Relaxed structures: ScN

Films of ScN with (001) faces were cut to different thicknesses. Each has the bulk's composition, and bare surfaces. The in-plane lattice was held at the bulk's, and all atoms relaxed.

The (001) surface of ScN (Fm-3m), 4.5 Å film, relaxed in PBE (VASP):
4
Lattice="3.1946 0 0 0 3.1946 0 0 0 15.2591" pbc="T T F"
N 0 0 6.56
Sc 1.597 1.597 6.563
Sc 0 0 8.696
N 1.597 1.597 8.699

The (001) surface of ScN (Fm-3m), 13.6 Å film, relaxed in PBE (VASP):
12
Lattice="3.1946 0 0 0 3.1946 0 0 0 24.2953" pbc="T T F"
N 0 0 6.55
Sc 1.597 1.597 6.565
N 1.597 1.597 8.749
Sc 0 0 8.758
N 0 0 11.021
Sc 1.597 1.597 11.02
Sc 0 0 13.276
N 1.597 1.597 13.275
N 0 0 15.546
Sc 1.597 1.597 15.537
Sc 0 0 17.731
N 1.597 1.597 17.745

The (001) surface of ScN (Fm-3m), 18.1 Å film, relaxed in PBE (VASP):
16
Lattice="3.1946 0 0 0 3.1946 0 0 0 28.8134" pbc="T T F"
N 0 0 6.55
Sc 1.597 1.597 6.565
N 1.597 1.597 8.749
Sc 0 0 8.759
N 0 0 11.02
Sc 1.597 1.597 11.021
Sc 0 0 13.278
N 1.597 1.597 13.276
N 0 0 15.537
Sc 1.597 1.597 15.535
Sc 0 0 17.792
N 1.597 1.597 17.794
N 0 0 20.065
Sc 1.597 1.597 20.054
Sc 0 0 22.248
N 1.597 1.597 22.263
